Crystal record: IrNi2Cu3 (P3m1)

This crystal was derived from IrCo2Cu3 (P3m1; itself made from Co by substitution) by replacing Co by Ni.

Method
PBE: plane-wave DFT (VASP), gave the structure
PET-OMat-S: machine-learned potential, relaxed for itself
LAK: meta-GGA DFT (VASP), at the PBE geometry

Computing times, on virtual CPUs of a shared server
Method | k-points | Work | Runs | Total CPU time
PBE (VASP) | 16×16×3 | 6 cells of 6 atoms, relaxed | 38 | 4.2 h
LAK (VASP) | 16×16×3 | 6 cells of 6 atoms, fixed geometry | 18 | 4.7 h
PET-OMat-S | n/a | 6 cells of 6 atoms, relaxed, some with phonons and elastic constants | 171 | 0.6 min
This crystal was computed as one of a series. A total includes any relaxation, mostly from another method's geometry, and further runs for band edges, spin states, other properties or references, whose cells and meshes can differ.

In a related crystal, the spin moment per atom still moved on a denser k-mesh. The density of states is a broadened average over interpolated bands, and can be 20% or more from the value at the Fermi level itself. Bulk IrNi2Cu3 was computed with parallel spins. At its relaxed geometry under PBE, the lower of two antiparallel starts ends within 15 meV per magnetic atom, so the true order is left open.

Properties
Property | PBE | PET-OMat-S | LAK
Formation energy (eV/atom) | 0.071 | 0.072 | n/a
Spin moment per atom (μB) | 0.19 | n/a | 0.29
Volume per atom (Å³) | 12.32 | 12.17 | n/a
Bulk modulus (GPa) | n/a | 182 | n/a
Density of states at E_F (states/eV per atom) | 0.94 | n/a | 0.59

It has no band gap in PBE, and the states at the Fermi level are mainly Ni d and Ir d.

Stability
At 0 K, PET-OMat-S finds no imaginary vibration at the zone centre. In PBE it is unstable against its elements.

Structure
Trigonal, P3m1 (No. 156), with a = 2.609 Å, c = 12.543 Å
Ni 1c (2/3, 1/3, 0.4215), 1b (1/3, 2/3, 0.9131)
Cu 1c (2/3, 1/3, 0.0749), 1b (1/3, 2/3, 0.5850), 1c (2/3, 1/3, 0.7514)
Ir 1b (1/3, 2/3, 0.2541)